Relaxed structures: BePdF6

Biaxial strain was applied to BePdF6 in the (0001) plane. Positive strain is tensile. The atoms and the rest of the lattice relaxed, so that the only stress is the imposed one.

BePdF6 (R-3), relaxed in PBE (VASP):
{"group": "R-3", "cell": {"a": 4.814, "c": 12.727}, "sites": [["Be", "3b", 0, 0, 0.5], ["F", "18f", 0.018, 0.3782, 0.2454], ["Pd", "3a", 0, 0, 0]]}

BePdF6 (R-3), -1.2% biaxial strain in the (0001) plane, relaxed in PBE (VASP):
{"group": "R-3", "cell": {"a": 4.757, "c": 12.824}, "sites": [["Be", "3b", 0, 0, 0.5], ["F", "18f", 0.018, 0.3733, 0.2453], ["Pd", "3a", 0, 0, 0]]}

BePdF6 (R-3), -2.4% biaxial strain in the (0001) plane, relaxed in PBE (VASP):
{"group": "R-3", "cell": {"a": 4.699, "c": 12.925}, "sites": [["Be", "3b", 0, 0, 0.5], ["F", "18f", 0.0171, 0.3152, 0.5784], ["Pd", "3a", 0, 0, 0]]}

BePdF6 (R-3), -3.6% biaxial strain in the (0001) plane, relaxed in PBE (VASP):
{"group": "R-3", "cell": {"a": 4.641, "c": 13.025}, "sites": [["Be", "3b", 0, 0, 0.5], ["F", "18f", 0.0124, 0.3151, 0.5783], ["Pd", "3a", 0, 0, 0]]}

BePdF6 (R-3), -3.6% biaxial strain in the (0001) plane, other dimensions held, relaxed in PBE (VASP):
{"group": "R-3", "cell": {"a": 4.641, "c": 12.727}, "sites": [["Be", "3b", 0, 0, 0.5], ["F", "18f", 0.0084, 0.3135, 0.5784], ["Pd", "3a", 0, 0, 0]]}
